Relaxed structures: SiSBr2

In SiSBr2, every Br atom was replaced by Cl or I. Each began in the structure of SiSBr2, and the atoms and the lattice relaxed within its symmetry.

SiSCl2 (C2/m), unstable to distortion according to a learned potential, relaxed in rVV10:
{"group": "C2/m", "cell": {"a": 14.473, "b": 3.146, "c": 9.024, "beta": 117.07}, "sites": [["Cl", "4i", 0.0613, 0.5, 0.8747], ["Cl", "4i", 0.0802, 0, 0.5487], ["S", "4i", 0.2008, 0, 0.2612], ["Si", "4i", 0.1893, 0, 0.0222]]}

SiSI2 (C2/m), unstable to distortion according to a learned potential, relaxed in rVV10:
{"group": "C2/m", "cell": {"a": 14.899, "b": 3.647, "c": 10.969, "beta": 120.01}, "sites": [["I", "4i", 0.0344, 0.5, 0.8482], ["I", "4i", 0.1091, 0, 0.5881], ["S", "4i", 0.1965, 0, 0.2023], ["Si", "4i", 0.1903, 0, 0.0089]]}

SiSCl2 (C2/m), held on the lattice of SiSBr2, relaxed in rVV10:
{"group": "C2/m", "cell": {"a": 14.742, "b": 3.327, "c": 9.805, "beta": 117.91}, "sites": [["Cl", "4i", 0.0632, 0.5, 0.8795], ["Cl", "4i", 0.0793, 0, 0.5616], ["S", "4i", 0.2025, 0, 0.2381], ["Si", "4i", 0.1893, 0, 0.018]]}
